Relaxed structures: MgLaPdSi2

Films of MgLaPdSi2 with (100) faces were cut to different thicknesses. Each has the bulk's composition, and bare surfaces. The in-plane lattice was held at the bulk's, and all atoms relaxed.

The (100) surface of MgLaPdSi2 (I-4m2), 6.3 Å film, relaxed in r2SCAN:
15
Lattice="4.2235 0 0 0 10.8386 0 0 0 17.174" pbc="T T F"
Si 2.112 9.579 6.32
Mg 0 2.604 6.354
Si 2.112 1.071 6.564
La 2.112 5.574 6.577
Pd 0 8.241 6.771
La 0 0.022 8.587
Pd 2.112 2.768 8.587
Si 0 4.148 8.587
Si 0 6.575 8.587
Mg 2.112 8.219 8.587
Pd 0 8.241 10.403
Si 2.112 1.071 10.609
La 2.112 5.574 10.597
Mg 0 2.604 10.82
Si 2.112 9.579 10.854

The (100) surface of MgLaPdSi2 (I-4m2), 6.3 Å film, relaxed in PBEsol:
15
Lattice="4.1749 0 0 0 10.7864 0 0 0 17.174" pbc="T T F"
Si 2.087 9.514 6.311
Mg 0 2.609 6.358
Si 2.087 1.059 6.613
La 2.087 5.548 6.601
Pd 0 8.201 6.766
La 0 0.013 8.587
Pd 2.087 2.755 8.587
Si 0 4.14 8.587
Si 0 6.548 8.587
Mg 2.087 8.187 8.587
Pd 0 8.201 10.408
Si 2.087 1.059 10.561
La 2.087 5.548 10.573
Mg 0 2.609 10.816
Si 2.087 9.514 10.863

The (100) surface of MgLaPdSi2 (I-4m2), 8.3 Å film, relaxed in r2SCAN:
20
Lattice="4.2235 0 0 0 10.8386 0 0 0 19.2609" pbc="T T F"
Mg 0 2.515 6.239
Si 2.112 9.486 6.402
La 2.112 5.792 6.528
Si 2.112 0.985 6.563
Pd 0 8.26 6.833
Si 0 4.231 8.301
Pd 2.112 2.739 8.511
Si 0 6.609 8.633
La 0 10.813 8.614
Mg 2.112 8.181 8.78
Mg 0 2.762 10.481
Si 2.112 1.19 10.628
La 2.112 5.393 10.647
Pd 0 8.158 10.75
Si 2.112 9.65 10.96
Pd 2.112 2.841 12.428
La 0 0.373 12.733
Si 0 6.405 12.698
Si 0 4.067 12.859
Mg 2.112 7.935 13.022

The (100) surface of MgLaPdSi2 (I-4m2), 8.3 Å film, relaxed in PBEsol:
20
Lattice="4.1749 0 0 0 10.7864 0 0 0 19.2609" pbc="T T F"
Mg 0 2.525 6.247
Si 2.087 9.417 6.408
Si 2.087 0.972 6.616
La 2.087 5.772 6.558
Pd 0 8.202 6.848
Si 0 4.22 8.314
Pd 2.087 2.734 8.497
La 0 10.752 8.627
Si 0 6.58 8.671
Mg 2.087 8.151 8.791
Mg 0 2.757 10.47
Si 2.087 1.187 10.59
La 2.087 5.359 10.634
Pd 0 8.128 10.764
Si 2.087 9.613 10.947
Pd 2.087 2.809 12.413
Si 0 6.365 12.645
La 0 0.379 12.703
Si 0 4.024 12.853
Mg 2.087 7.918 13.014

The (100) surface of MgLaPdSi2 (I-4m2), 10.4 Å film, relaxed in r2SCAN:
25
Lattice="4.2235 0 0 0 10.8386 0 0 0 21.3479" pbc="T T F"
Mg 0 2.573 6.206
Si 2.112 9.548 6.349
Si 2.112 1.05 6.537
La 2.112 5.631 6.535
Pd 0 8.268 6.787
Si 0 4.162 8.39
La 0 0.037 8.556
Pd 2.112 2.734 8.603
Si 0 6.559 8.578
Mg 2.112 8.15 8.637
Si 2.112 1.24 10.674
Mg 0 2.767 10.674
La 2.112 5.377 10.674
Pd 0 8.118 10.674
Si 2.112 9.718 10.674
Pd 2.112 2.734 12.745
Mg 2.112 8.15 12.711
La 0 0.037 12.792
Si 0 6.559 12.77
Si 0 4.162 12.958
Pd 0 8.268 14.561
Si 2.112 1.05 14.811
La 2.112 5.631 14.813
Si 2.112 9.548 14.999
Mg 0 2.573 15.142

The (100) surface of MgLaPdSi2 (I-4m2), 10.4 Å film, relaxed in PBEsol:
25
Lattice="4.1749 0 0 0 10.7864 0 0 0 21.3479" pbc="T T F"
Mg 0 2.583 6.217
Si 2.087 9.489 6.38
Si 2.087 1.047 6.603
La 2.087 5.601 6.578
Pd 0 8.216 6.817
Si 0 4.14 8.407
La 0 0.037 8.584
Pd 2.087 2.719 8.609
Si 0 6.522 8.616
Mg 2.087 8.11 8.66
Si 2.087 1.238 10.674
Mg 0 2.764 10.674
La 2.087 5.35 10.674
Pd 0 8.088 10.674
Si 2.087 9.676 10.674
Pd 2.087 2.719 12.739
Si 0 6.522 12.732
Mg 2.087 8.11 12.688
La 0 0.037 12.764
Si 0 4.14 12.941
Pd 0 8.216 14.531
Si 2.087 1.047 14.745
La 2.087 5.601 14.769
Si 2.087 9.489 14.968
Mg 0 2.583 15.131

The (100) surface of MgLaPdSi2 (I-4m2), 12.5 Å film, relaxed in r2SCAN:
30
Lattice="4.2235 0 0 0 10.8386 0 0 0 23.4349" pbc="T T F"
Mg 0 2.558 6.167
Si 2.112 9.552 6.338
Si 2.112 1.053 6.535
La 2.112 5.641 6.507
Pd 0 8.27 6.766
Si 0 4.165 8.33
La 0 0.023 8.573
Pd 2.112 2.728 8.587
Si 0 6.575 8.558
Mg 2.112 8.163 8.624
Mg 0 2.735 10.591
La 2.112 5.417 10.631
Si 2.112 1.203 10.673
Pd 0 8.124 10.696
Si 2.112 9.665 10.715
Pd 2.112 2.704 12.739
Si 0 4.246 12.72
Si 0 6.622 12.762
Mg 2.112 8.154 12.844
La 0 10.837 12.804
Mg 0 2.743 14.811
Pd 0 8.148 14.848
Si 2.112 1.156 14.877
La 2.112 5.442 14.862
Si 2.112 9.584 15.105
Pd 2.112 2.85 16.669
La 0 0.222 16.928
Si 0 6.472 16.899
Si 0 4.133 17.097
Mg 2.112 7.977 17.268

The (100) surface of MgLaPdSi2 (I-4m2), 12.5 Å film, relaxed in PBEsol:
30
Lattice="4.1749 0 0 0 10.7864 0 0 0 23.4349" pbc="T T F"
Mg 0 2.57 6.198
Si 2.087 9.49 6.377
Si 2.087 1.048 6.614
La 2.087 5.618 6.562
Pd 0 8.213 6.802
Si 0 4.148 8.365
La 0 0.015 8.608
Pd 2.087 2.714 8.603
Si 0 6.542 8.611
Mg 2.087 8.124 8.657
Mg 0 2.726 10.598
La 2.087 5.393 10.645
Si 2.087 1.195 10.68
Pd 0 8.089 10.711
Si 2.087 9.62 10.725
Pd 2.087 2.695 12.724
Si 0 4.227 12.71
La 0 0 12.79
Si 0 6.588 12.755
Mg 2.087 8.119 12.837
Si 2.087 1.148 14.824
Mg 0 2.731 14.778
La 2.087 5.409 14.827
Pd 0 8.108 14.831
Si 2.087 9.541 15.07
Pd 2.087 2.82 16.633
Si 0 6.441 16.821
La 0 0.225 16.873
Si 0 4.097 17.057
Mg 2.087 7.963 17.237
